Relaxed structures: LaNbO4

One point defect at a time was put into LaNbO4: O vacancy (site 1 of 4); La vacancy. The perfect cell has 24 atoms. Its lattice was held, and the atoms relaxed.

LaNbO4 (P21), relaxed in HSE06:
{"group": "P2_1", "cell": {"a": 3.925, "b": 5.668, "c": 7.6, "beta": 104.97}, "sites": [["La", "2a", 0.172, 0.4977, 0.344], ["Nb", "2a", 0.4155, 0.4463, 0.8307], ["O", "2a", 0.0867, 0.9014, 0.1736], ["O", "2a", 0.3006, 0.2375, 0.6012], ["O", "2a", 0.3386, 0.7078, 0.6771], ["O", "2a", 0.4695, 0.094, 0.939]]}

LaNbO4 (started in P21), relaxed in PBEsol:
{"group": "Cmc2_1", "cell": {"a": 3.932, "b": 14.571, "c": 5.629}, "sites": [["La", "4a", 0, 0.1714, 0.503], ["Nb", "4a", 0, 0.4145, 0.5544], ["O", "4a", 0, 0.0869, 0.0971], ["O", "4a", 0, 0.2992, 0.764], ["O", "4a", 0, 0.3364, 0.2891], ["O", "4a", 0, 0.4679, 0.9077]]}

LaNbO4 (started in P21), relaxed in r2SCAN:
{"group": "Cmc2_1", "cell": {"a": 3.947, "b": 14.638, "c": 5.682}, "sites": [["La", "4a", 0, 0.1703, 0.5041], ["Nb", "4a", 0, 0.4149, 0.5538], ["O", "4a", 0, 0.0861, 0.0963], ["O", "4a", 0, 0.2998, 0.7625], ["O", "4a", 0, 0.3377, 0.2908], ["O", "4a", 0, 0.4682, 0.9077]]}

A neutral O vacancy (site 1 of 4) in LaNbO4 (P21), 24-atom cell, relaxed in HSE06:
23
Lattice="-3.9254 0 5.6682 -3.9254 0 -5.6682 -1.9627 -7.3419 0" pbc="T T T"
O -5.895 -6.198 -4.948
La -5.913 -4.769 -2.798
Nb -5.867 -1.219 -2.553
O -3.925 -1.22 -2.511
O -5.878 -2.871 -1.355
O -1.974 -2.917 -1.361
O -3.977 -4.983 -1.177
O -7.817 -4.953 -1.126
O -5.595 -0.394 -0.561
O -2.252 -0.411 -0.55
La -7.842 -2.597 0.045
La -3.921 -2.484 -0.007
Nb -7.868 -6.131 0.323
Nb -3.926 -6.103 0.29
O -7.858 -4.428 1.523
O -3.938 -4.423 1.477
O -5.833 -2.35 1.633
O -2.017 -2.366 1.648
O -7.582 -6.919 2.254
O -4.195 -6.893 2.279
La -5.887 -4.894 2.815
Nb -5.838 -1.255 3.131
O -3.925 -1.259 3.597

A neutral O vacancy (site 1 of 4) in LaNbO4 (P21), 24-atom cell, relaxed in PBEsol:
23
Lattice="-3.9316 0 5.6287 -3.9316 0 -5.6287 -1.9658 -7.2856 0" pbc="T T T"
O -5.902 -6.175 -4.941
La -5.926 -4.733 -2.771
O -3.929 -1.205 -2.555
Nb -5.895 -1.214 -2.526
O -5.896 -2.863 -1.33
O -1.967 -2.908 -1.332
O -3.98 -4.909 -1.185
O -7.833 -4.887 -1.135
O -5.539 -0.405 -0.557
O -2.312 -0.42 -0.548
La -3.931 -2.473 -0.01
La -7.854 -2.559 0.075
Nb -7.884 -6.081 0.322
Nb -3.918 -6.052 0.29
O -7.876 -4.386 1.523
O -3.938 -4.381 1.47
O -5.83 -2.378 1.62
O -2.036 -2.383 1.631
O -7.56 -6.858 2.225
O -4.229 -6.825 2.244
La -5.892 -4.835 2.805
Nb -5.858 -1.25 3.119
O -3.928 -1.226 3.617

A neutral O vacancy (site 1 of 4) in LaNbO4 (P21), 24-atom cell, relaxed in r2SCAN:
23
Lattice="-3.9473 0 5.6818 -3.9473 0 -5.6818 -1.9736 -7.3192 0" pbc="T T T"
O -5.927 -6.212 -4.983
La -5.946 -4.779 -2.796
Nb -5.907 -1.221 -2.556
O -3.946 -1.213 -2.558
O -5.92 -2.873 -1.356
O -1.976 -2.915 -1.354
O -3.996 -4.949 -1.186
O -7.862 -4.929 -1.142
O -5.594 -0.407 -0.557
O -2.294 -0.422 -0.552
La -3.944 -2.477 -0.008
La -7.885 -2.547 0.074
Nb -7.913 -6.107 0.319
Nb -3.94 -6.083 0.293
O -7.909 -4.403 1.522
O -3.952 -4.408 1.479
O -5.853 -2.366 1.642
O -2.042 -2.373 1.649
O -7.624 -6.884 2.26
O -4.223 -6.861 2.278
La -5.918 -4.873 2.833
Nb -5.873 -1.251 3.144
O -3.946 -1.228 3.625

A neutral La vacancy in LaNbO4 (P21), 24-atom cell, spin-polarized, relaxed in HSE06:
23
Lattice="-3.9254 0 5.6682 -3.9254 0 -5.6682 -1.9627 -7.3419 0" pbc="T T T"
O -5.78 -2.314 -3.875
O -4.329 -7.022 -3.49
La -5.941 -4.768 -2.928
Nb -5.892 -1.019 -2.463
O -4.018 -1.296 -1.951
O -4.336 -5.414 -1.355
O -5.636 -2.872 -1.244
O -2.018 -2.812 -1.104
O -7.404 -4.826 -1.032
O -6.251 -0.377 -0.588
O -1.706 -0.659 -0.505
La -7.805 -2.493 0.146
Nb -4.048 -6.095 0.22
O -1.958 -5.95 0.18
Nb -7.693 -6.008 0.341
La -3.896 -2.1 0.427
O -5.899 -6.674 0.608
O -3.758 -4.433 1.076
O -7.955 -4.502 1.421
O -6.009 -2.341 1.726
O -3.59 -6.842 2.282
O -3.953 -1.283 3.05
Nb -5.922 -1.179 3.154

A neutral La vacancy in LaNbO4 (P21), 24-atom cell, spin-polarized, relaxed in PBEsol:
23
Lattice="-3.9316 0 5.6287 -3.9316 0 -5.6287 -1.9658 -7.2856 0" pbc="T T T"
O -4.287 -6.828 -3.35
La -5.893 -4.787 -2.864
Nb -5.887 -1.168 -2.481
O -3.943 -1.104 -2.05
O -4.237 -5.197 -1.257
O -5.739 -2.783 -1.233
O -7.544 -4.845 -1.091
O -2.1 -2.714 -1.14
O -1.625 -0.628 -0.503
O -6.301 -0.481 -0.548
La -7.818 -2.559 0.019
Nb -7.755 -5.986 0.338
Nb -4.003 -6.025 0.318
O -1.948 -5.955 0.347
La -3.95 -2.114 0.337
O -5.908 -6.661 0.524
O -3.872 -4.372 1.241
O -7.862 -4.455 1.438
O -6.043 -2.27 1.623
O -1.846 -2.4 1.717
O -3.636 -6.806 2.3
O -3.943 -1.307 2.961
Nb -5.91 -1.196 3.12

A neutral La vacancy in LaNbO4 (P21), 24-atom cell, spin-polarized, relaxed in r2SCAN:
23
Lattice="-3.9473 0 5.6818 -3.9473 0 -5.6818 -1.9736 -7.3192 0" pbc="T T T"
O -4.362 -6.984 -3.467
La -5.948 -4.768 -2.912
Nb -5.943 -1.054 -2.482
O -4.029 -1.256 -1.982
O -4.311 -5.34 -1.334
O -5.677 -2.836 -1.264
O -2.053 -2.803 -1.117
O -7.477 -4.808 -1.049
O -6.313 -0.386 -0.579
O -1.706 -0.656 -0.516
La -7.842 -2.497 0.11
Nb -4.05 -6.071 0.243
O -1.962 -5.923 0.223
Nb -7.749 -5.99 0.346
La -3.934 -2.107 0.405
O -5.931 -6.663 0.587
O -3.805 -4.407 1.139
O -7.965 -4.474 1.444
O -6.042 -2.353 1.704
O -1.865 -2.321 1.77
O -3.608 -6.823 2.299
O -3.978 -1.297 3.041
Nb -5.949 -1.203 3.153
